Relaxed structures: Sr2Rh4AgSn3

One point defect at a time was put into Sr2Rh4AgSn3: Rh vacancy (site 1 of 3); Sn vacancy (4-fold site); Ar interstitial. The perfect cell has 30 atoms. Its lattice was held, and the atoms relaxed.

Sr2Rh4AgSn3 (P-4m2), relaxed in rev-vdW-DF2 (CP2K):
{"group": "P-4m2", "cell": {"a": 4.488, "c": 11.191}, "sites": [["Ag", "1c", 0.5, 0.5, 0.5], ["Rh", "1a", 0, 0, 0], ["Rh", "1b", 0.5, 0.5, 0], ["Rh", "2g", 0, 0.5, 0.6368], ["Sn", "1d", 0, 0, 0.5], ["Sn", "2g", 0, 0.5, 0.8722], ["Sr", "2g", 0, 0.5, 0.255]]}

A neutral Rh vacancy (site 1 of 3) in Sr2Rh4AgSn3 (P-4m2), 30-atom cell, relaxed in r2SCAN (our DFT code):
{"group": "C222", "cell": {"a": 6.317, "b": 18.951, "c": 10.914}, "sites": [["Ag", "2c", 0, 0.5, 0.5], ["Ag", "4h", 0, 0.1629, 0.5], ["Rh", "2b", 0, 0.5, 0], ["Rh", "4g", 0, 0.1728, 0], ["Rh", "4g", 0, 0.333, 0], ["Rh", "4k", 0.25, 0.25, 0.6302], ["Rh", "8l", 0.2461, 0.0814, 0.3543], ["Sn", "2d", 0, 0, 0.5], ["Sn", "4h", 0, 0.3374, 0.5], ["Sn", "4k", 0.25, 0.25, 0.8681], ["Sn", "8l", 0.2362, 0.0821, 0.1128], ["Sr", "4k", 0.25, 0.25, 0.2564], ["Sr", "8l", 0.2406, 0.4174, 0.7497]]}

A neutral Rh vacancy (site 1 of 3) in Sr2Rh4AgSn3 (P-4m2), 30-atom cell, relaxed in PBEsol (our DFT code):
{"group": "C222", "cell": {"a": 6.226, "b": 18.679, "c": 10.964}, "sites": [["Ag", "2c", 0, 0.5, 0.5], ["Ag", "4h", 0, 0.1624, 0.5], ["Rh", "2b", 0, 0.5, 0], ["Rh", "4g", 0, 0.1738, 0], ["Rh", "4g", 0, 0.3329, 0], ["Rh", "4k", 0.25, 0.25, 0.6299], ["Rh", "8l", 0.2458, 0.0812, 0.3528], ["Sn", "2d", 0, 0, 0.5], ["Sn", "4h", 0, 0.338, 0.5], ["Sn", "4k", 0.25, 0.25, 0.8652], ["Sn", "8l", 0.2334, 0.0818, 0.1137], ["Sr", "4k", 0.25, 0.25, 0.2586], ["Sr", "8l", 0.2388, 0.4174, 0.748]]}

A neutral Sn vacancy (4-fold site) in Sr2Rh4AgSn3 (P-4m2), 30-atom cell, relaxed in r2SCAN (our DFT code):
{"group": "C222", "cell": {"a": 6.317, "b": 18.951, "c": 10.914}, "sites": [["Ag", "2c", 0, 0.5, 0.5], ["Ag", "4h", 0, 0.1615, 0.5], ["Rh", "2a", 0, 0, 0], ["Rh", "2b", 0, 0.5, 0], ["Rh", "4g", 0, 0.1686, 0], ["Rh", "4g", 0, 0.331, 0], ["Rh", "4k", 0.25, 0.25, 0.632], ["Rh", "8l", 0.232, 0.4132, 0.3587], ["Sn", "4h", 0, 0.3331, 0.5], ["Sn", "4k", 0.25, 0.25, 0.8703], ["Sn", "8l", 0.2482, 0.4156, 0.1231], ["Sr", "4k", 0.25, 0.25, 0.2551], ["Sr", "8l", 0.2451, 0.0804, 0.7385]]}

A neutral Sn vacancy (4-fold site) in Sr2Rh4AgSn3 (P-4m2), 30-atom cell, relaxed in PBEsol (our DFT code):
{"group": "C222", "cell": {"a": 6.226, "b": 18.679, "c": 10.964}, "sites": [["Ag", "2c", 0, 0.5, 0.5], ["Ag", "4h", 0, 0.1621, 0.5], ["Rh", "2a", 0, 0, 0], ["Rh", "2b", 0, 0.5, 0], ["Rh", "4g", 0, 0.1683, 0], ["Rh", "4g", 0, 0.3313, 0], ["Rh", "4k", 0.25, 0.25, 0.6333], ["Rh", "8l", 0.2352, 0.4141, 0.3592], ["Sn", "4h", 0, 0.3333, 0.5], ["Sn", "4k", 0.25, 0.25, 0.8692], ["Sn", "8l", 0.2481, 0.4157, 0.1253], ["Sr", "4k", 0.25, 0.25, 0.2563], ["Sr", "8l", 0.2451, 0.0804, 0.7371]]}

A neutral Sn vacancy (4-fold site) in Sr2Rh4AgSn3 (P-4m2), 30-atom cell, relaxed in rev-vdW-DF2 (CP2K):
{"group": "C222", "cell": {"a": 6.347, "b": 19.041, "c": 11.191}, "sites": [["Ag", "2c", 0, 0.5, 0.5], ["Ag", "4h", 0, 0.1619, 0.5], ["Rh", "2a", 0, 0, 0], ["Rh", "2b", 0, 0.5, 0], ["Rh", "4g", 0, 0.1686, 0], ["Rh", "4g", 0, 0.331, 0], ["Rh", "4k", 0.25, 0.25, 0.6325], ["Rh", "8l", 0.2403, 0.4154, 0.361], ["Sn", "4h", 0, 0.3337, 0.5], ["Sn", "4k", 0.25, 0.25, 0.8676], ["Sn", "8l", 0.2482, 0.4156, 0.1269], ["Sr", "4k", 0.25, 0.25, 0.2577], ["Sr", "8l", 0.2454, 0.0802, 0.7351]]}

A neutral Ar interstitial in Sr2Rh4AgSn3 (P-4m2), 30-atom cell, relaxed in r2SCAN (our DFT code):
31
Lattice="4.4667 -4.4667 0 8.9334 4.4667 0 0 0 10.9144" pbc="T T T"
Sn 6.7 0 1.225
Sn 2.277 0.024 1.269
Sn 11.123 -0.024 1.269
Sr 4.816 -2.222 2.572
Sr 8.584 2.222 2.572
Sr 4.467 2.233 2.654
Ar 2.233 -2.233 3.507
Rh 6.7 0 3.824
Rh 11.162 -0.173 3.964
Rh 2.239 0.173 3.964
Ag 6.813 -2.136 5.374
Sn 4.489 -0.015 5.418
Sn 8.911 0.015 5.418
Ag 6.587 2.136 5.374
Sn 0 0 5.47
Ag 2.233 -2.233 6.153
Rh 4.71 -2.229 6.914
Rh 4.467 2.233 6.92
Rh 8.69 2.229 6.914
Sr 11.14 -0.071 8.178
Sr 6.7 0 8.157
Sr 2.26 0.071 8.178
Sn 4.427 -2.262 9.478
Sn 4.467 2.233 9.487
Sn 8.973 2.262 9.478
Rh 6.684 -2.232 10.799
Rh 4.469 -0.014 10.81
Rh 8.931 0.014 10.81
Rh 6.716 2.232 10.799
Rh 2.233 -2.233 10.876
Rh 0 0 10.889

A neutral Ar interstitial in Sr2Rh4AgSn3 (P-4m2), 30-atom cell, relaxed in PBEsol (our DFT code):
31
Lattice="4.4027 -4.4027 0 8.8055 4.4027 0 0 0 10.9638" pbc="T T T"
Sn 6.604 0 1.246
Sn 2.253 0.018 1.3
Sn 10.955 -0.018 1.3
Sr 4.748 -2.194 2.573
Sr 8.46 2.194 2.573
Sr 4.403 2.201 2.683
Ar 2.201 -2.201 3.495
Rh 6.604 0 3.836
Rh 10.998 -0.154 3.977
Rh 2.21 0.154 3.977
Ag 6.704 -2.112 5.398
Sn 4.428 -0.024 5.447
Sn 8.78 0.024 5.447
Ag 6.504 2.112 5.398
Sn 0 0 5.495
Ag 2.201 -2.201 6.116
Rh 4.403 2.201 6.949
Rh 4.642 -2.202 6.97
Rh 8.566 2.202 6.97
Sr 2.231 0.05 8.206
Sr 6.604 0 8.193
Sr 10.977 -0.05 8.206
Sn 4.367 -2.236 9.519
Sn 4.403 2.201 9.505
Sn 8.841 2.236 9.519
Rh 2.201 -2.201 10.932
Rh 6.596 -2.207 10.855
Rh 4.407 -0.01 10.857
Rh 8.801 0.01 10.857
Rh 6.612 2.207 10.855
Rh 0 0 10.956
